ScMnPb (Pnma)

This crystal was derived from ScMnGe (P-62m) by relaxing it anew from a structure of space group Pnma, then replacing Ge by Pb.

Method
The geometry is from PBEsol (our DFT code, 420 eV cutoff) under symmetry constraints. Single-point runs followed with the hybrid HSE06 (our DFT code). Values from the machine-learned potential PET-OMat-S follow a separate relaxation.

Computing times, on virtual CPUs of a shared AMD EPYC server
Method | k-points | One run
PBEsol (our DFT code) | 5×9×4 | 3.3 min on 1 CPU
r2SCAN (VASP) | 5×9×4 | not given
MVS (VASP) | 5×9×4 | not given
HSE06 (our DFT code) | 5×9×4 | 2.1 min on 16 CPUs
PET-OMat-S | n/a | under 1 s on 1 CPU
PBEsol+DMFT (w2dynamics) | 8×6×4 | not given
One run is the wall time to compute the 12-atom cell from scratch, at fixed geometry with those k-points, plus any analysis of its bands, orbitals and charges, which differs between methods. DMFT's k-points and times are for primitive cells, which can have fewer atoms, and one run covers its bands and all the iterations of its loop.

The formation energy's elemental references include antiferromagnetic fcc Mn. HSE06 tends to make a metal's bands too wide and its moments too large, so a GGA is often nearer to measurement. The density of states is a broadened average over interpolated bands, and can be 20% or more from the value at the Fermi level itself. Bulk ScMnPb was computed with one antiparallel order, which can lower its symmetry. At its relaxed geometry under PBEsol, the parallel order ends about 75 meV per magnetic atom higher, and no other order was tried.

Structure
The crystal is orthorhombic (Pnma). Its primitive cell in POSCAR format:
ScMnPb
1.0
7.1151 0 0
0 4.1568 0
0 0 8.202
Sc Mn Pb
4 4 4
Direct
0.5364 0.25 0.6969
0.4636 0.75 0.3031
0.9636 0.75 0.1969
0.0364 0.25 0.8031
0.6215 0.25 0.0606
0.3785 0.75 0.9394
0.8785 0.75 0.5606
0.1215 0.25 0.4394
0.7441 0.25 0.3802
0.2559 0.75 0.6198
0.7559 0.75 0.8802
0.2441 0.25 0.1198

Properties
Property | PBEsol | HSE06 | PET-OMat-S
Formation energy (eV/atom) | −0.053 | n/a | −0.075
Volume per atom (Å³) | 20.22 | n/a | 21.52
Bulk modulus (GPa) | n/a | n/a | 61
Density of states within 0.4 eV of E_F (states/eV per atom) | 0.93 | 0.49 | n/a

It has no band gap in PBEsol, and the states at the Fermi level are mainly Mn d and Sc d. It has none in HSE06 either. Dynamical mean-field theory (PBEsol+DMFT in w2dynamics; U = 6 eV and J = 0.76 eV on Mn d) describes the paramagnet at 600 K. Such results depend on U and J. The paramagnet is a bad metal, in which d electrons of Mn scatter too strongly to form quasiparticles, so it has no mass enhancement. It has unscreened d moments of up to 3.4 μB.

Stability
At 0 K, PET-OMat-S finds no imaginary vibration in a supercell of 24 atoms.